Relaxed structures: Cd4S3Te

In Cd4S3Te, every Cd atom was replaced by Zn, Ge or Hg. Each began in the structure of Cd4S3Te, and the atoms and the lattice relaxed within its symmetry.

Cd4S3Te (Pm), relaxed in PBEsol (our DFT code):
{"group": "Pm", "cell": {"a": 6.909, "b": 4.235, "c": 7.337, "beta": 90.13}, "sites": [["Cd", "1a", 0.0086, 0, 0.001], ["Cd", "1a", 0.5131, 0, 0.6902], ["Cd", "1b", 0.5147, 0.5, 0.1443], ["Cd", "1b", 0.9643, 0.5, 0.4985], ["S", "1a", 0.3772, 0, 0.0052], ["S", "1a", 0.8767, 0, 0.6747], ["S", "1b", 0.881, 0.5, 0.1578], ["Te", "1b", 0.3684, 0.5, 0.495]]}

Cd4S3Te (Pm), relaxed in vdW-DF3-opt2 (Quantum ESPRESSO):
{"group": "Pm", "cell": {"a": 6.996, "b": 4.277, "c": 7.407, "beta": 90.13}, "sites": [["Cd", "1a", 0.0093, 0, 0.0008], ["Cd", "1a", 0.5132, 0, 0.6903], ["Cd", "1b", 0.5153, 0.5, 0.1444], ["Cd", "1b", 0.9645, 0.5, 0.4983], ["S", "1a", 0.3769, 0, 0.0055], ["S", "1a", 0.8762, 0, 0.6748], ["S", "1b", 0.8808, 0.5, 0.1575], ["Te", "1b", 0.3678, 0.5, 0.4951]]}

Zn4S3Te (Pm), relaxed in PBEsol (our DFT code):
{"group": "Pm", "cell": {"a": 6.413, "b": 3.91, "c": 6.77, "beta": 90.1}, "sites": [["S", "1a", 0.3766, 0, 0.0043], ["S", "1a", 0.8748, 0, 0.6744], ["S", "1b", 0.8789, 0.5, 0.1574], ["Te", "1b", 0.3692, 0.5, 0.4964], ["Zn", "1a", 0.0088, 0, 0], ["Zn", "1a", 0.5157, 0, 0.6932], ["Zn", "1b", 0.5149, 0.5, 0.1424], ["Zn", "1b", 0.965, 0.5, 0.4985]]}

Zn4S3Te (Pm), relaxed in vdW-DF3-opt2 (Quantum ESPRESSO):
{"group": "Pm", "cell": {"a": 6.465, "b": 3.935, "c": 6.811, "beta": 90.09}, "sites": [["S", "1a", 0.3764, 0, 0.0046], ["S", "1a", 0.8744, 0, 0.6743], ["S", "1b", 0.8787, 0.5, 0.157], ["Te", "1b", 0.3689, 0.5, 0.4967], ["Zn", "1a", 0.0092, 0, 0.9997], ["Zn", "1a", 0.5158, 0, 0.6936], ["Zn", "1b", 0.5152, 0.5, 0.1426], ["Zn", "1b", 0.9654, 0.5, 0.4983]]}

Zn4S3Te (Pm), relaxed in r2SCAN (our DFT code):
{"group": "Pm", "cell": {"a": 6.457, "b": 3.938, "c": 6.817, "beta": 90.08}, "sites": [["S", "1a", 0.3769, 0, 0.0038], ["S", "1a", 0.8745, 0, 0.6744], ["S", "1b", 0.8785, 0.5, 0.1576], ["Te", "1b", 0.3696, 0.5, 0.4969], ["Zn", "1a", 0.0086, 0, 0.9999], ["Zn", "1a", 0.5157, 0, 0.6927], ["Zn", "1b", 0.5143, 0.5, 0.1428], ["Zn", "1b", 0.966, 0.5, 0.4987]]}

Hg4S3Te (Pm), relaxed in vdW-DF3-opt2 (Quantum ESPRESSO):
{"group": "Pm", "cell": {"a": 7.089, "b": 4.313, "c": 7.467, "beta": 90.17}, "sites": [["Hg", "1a", 0.0112, 0, 0.9988], ["Hg", "1a", 0.5114, 0, 0.6909], ["Hg", "1b", 0.5181, 0.5, 0.1478], ["Hg", "1b", 0.9659, 0.5, 0.4972], ["S", "1a", 0.3766, 0, 0.0067], ["S", "1a", 0.8735, 0, 0.6735], ["S", "1b", 0.8809, 0.5, 0.1563], ["Te", "1b", 0.3663, 0.5, 0.4955]]}

Hg4S3Te (Pm), held on the lattice of Cd4S3Te, relaxed in PBEsol (our DFT code):
{"group": "Pm", "cell": {"a": 6.908, "b": 4.237, "c": 7.335, "beta": 90.13}, "sites": [["Hg", "1a", 0.0092, 0, 0.9999], ["Hg", "1a", 0.5104, 0, 0.69], ["Hg", "1b", 0.5167, 0.5, 0.1463], ["Hg", "1b", 0.9654, 0.5, 0.4982], ["S", "1a", 0.3772, 0, 0.0063], ["S", "1a", 0.8753, 0, 0.6739], ["S", "1b", 0.8821, 0.5, 0.1574], ["Te", "1b", 0.3677, 0.5, 0.4948]]}

Hg4S3Te (Pm), held on the lattice of Cd4S3Te, relaxed in vdW-DF3-opt2 (Quantum ESPRESSO):
{"group": "Pm", "cell": {"a": 6.995, "b": 4.279, "c": 7.405, "beta": 90.12}, "sites": [["Hg", "1a", 0.0115, 0, 0.9986], ["Hg", "1a", 0.5095, 0, 0.6911], ["Hg", "1b", 0.5194, 0.5, 0.1471], ["Hg", "1b", 0.9632, 0.5, 0.4973], ["S", "1a", 0.3775, 0, 0.0081], ["S", "1a", 0.8741, 0, 0.6738], ["S", "1b", 0.8831, 0.5, 0.1559], ["Te", "1b", 0.3658, 0.5, 0.4948]]}

Hg4S3Te (Pm), held on the lattice of Cd4S3Te, relaxed in r2SCAN (our DFT code):
{"group": "Pm", "cell": {"a": 6.971, "b": 4.28, "c": 7.408, "beta": 90.12}, "sites": [["Hg", "1a", 0.0099, 0, 0.9992], ["Hg", "1a", 0.5102, 0, 0.6899], ["Hg", "1b", 0.5161, 0.5, 0.1481], ["Hg", "1b", 0.9655, 0.5, 0.4972], ["S", "1a", 0.3777, 0, 0.0064], ["S", "1a", 0.8752, 0, 0.6734], ["S", "1b", 0.8817, 0.5, 0.1566], ["Te", "1b", 0.3677, 0.5, 0.4959]]}
